TaMo2BC (Pmc21)

TaMo2BC was built from TaMo2B2 (P4/mbm) by replacing 50% of the B by C in an ordered pattern.

The geometry is from r2SCAN (our DFT code, 500 eV cutoff) under symmetry constraints. Single-point runs followed with the hybrid HSE06 (our DFT code). Values from PBEsol (our DFT code) and the machine-learned potential PET-MAD-S 1.6 follow a separate relaxation.

Computing times, on virtual CPUs of a shared AMD EPYC server
Method | k-points | One run
r2SCAN (our DFT code) | 5×5×9 | 52 s on 1 CPU
r2SCAN (VASP) | 5×5×9 | not given
PBEsol (our DFT code) | 5×5×9 | 24 s on 1 CPU
rSCAN (VASP) | 5×5×9 | not given
TM (VASP) | 5×5×9 | not given
HSE06 (our DFT code) | 5×5×9 | 65 s on 4 CPUs
PET-MAD-S 1.6 | n/a | under 1 s on 1 CPU
One run is the wall time to compute the 10-atom cell from scratch, at fixed geometry with those k-points, plus any analysis of its bands, orbitals and charges, which differs between methods.

The formation energy's elemental references include diamond-cubic C. HSE06 tends to make a metal's bands too wide and its moments too large, so a GGA is often nearer to measurement. The density of states is a broadened average over interpolated bands, and can be 20% or more from the value at the Fermi level itself.

Property | r2SCAN | HSE06 | PBEsol | PET-MAD-S 1.6
Formation energy (eV/atom) | −0.111 | n/a | −0.143 | −0.157
Volume per atom (Å³) | 11.64 | n/a | 11.44 | 11.54
Bulk modulus (GPa) | n/a | n/a | 301 | 282
Density of states within 0.4 eV of E_F (states/eV per atom) | 0.48 | 0.41 | 0.51 | n/a

It has no band gap in r2SCAN, and the states at the Fermi level are mainly Mo d and Ta d. It has none in HSE06 either.

At 0 K, PBEsol finds no imaginary vibration at the zone centre.

Orthorhombic, Pmc21 (No. 26), with a = 3.066 Å, b = 6.138 Å, c = 6.184 Å
B 2a (0, 0.108, 0.143)
C 2a (0, 0.603, 0.353)
Mo 2b (1/2, 0.106, 0.849), 2b (1/2, 0.409, 0.155)
Ta 2a (0, 0.254, 0.500)